Ga12Te3Se3S4 (P2/m)

Ga12Te3Se3S4 was built from In6Se3S2 (R-3m) by replacing In by Ga, then replacing 50% of the Se by Te in an ordered pattern.

We optimised the atoms and lattice with plane-wave PBEsol in GPAW, keeping the symmetry.

Computing times, on virtual CPUs of a shared Intel Xeon server
Method | k-points | One run
PBEsol (GPAW) | 9×5×2 | 2.5 min on 8 CPUs
r2SCAN (VASP) | 9×5×2 | not given
One run is the wall time to compute the 22-atom cell from scratch, at fixed geometry with those k-points, plus any analysis of its bands, orbitals and charges, which differs between methods.

The formation energy's elemental references include the S8 molecule. The density of states is a broadened average over interpolated bands, and can be 20% or more from the value at the Fermi level itself.

The crystal is monoclinic (P2/m). Its primitive cell in POSCAR format:
Ga12Te3Se3S4
1.0
1.9259 3.3358 0
5.7853 -3.3401 -0.0121
1.9558 -1.1292 -17.5661
S Te Se Ga
4 3 3 12
Direct
0 0.4554 0.6266
0.5 0.9574 0.6285
0 0.5446 0.3734
0.5 0.0426 0.3715
0 0 0
0 0.2738 0.1898
0 0.7262 0.8102
0.5 0.5 0
0.5 0.7691 0.1861
0.5 0.2309 0.8139
0.5 0.5783 0.71
0 0.1161 0.7191
0.5 0.4217 0.29
0 0.8839 0.2809
0.5 0.693 0.4549
0 0.1695 0.448
0.5 0.307 0.5451
0 0.8305 0.552
0 0.37 0.9066
0.5 0.8638 0.9026
0 0.63 0.0934
0.5 0.1362 0.0974

Property | PBEsol
Formation energy (eV/atom) | −0.328
Volume per atom (Å³) | 20.54
Density of states within 0.4 eV of E_F (states/eV per atom) | 0.33

It has no band gap in PBEsol. The machine-learned potential MACE-MPA-0 has no result, as it relaxes the crystal to another structure.

Its PBEsol energy of mixing from Ga6Se3S2 and Ga6Te3S2 in the R-3m structure is +8 meV/atom.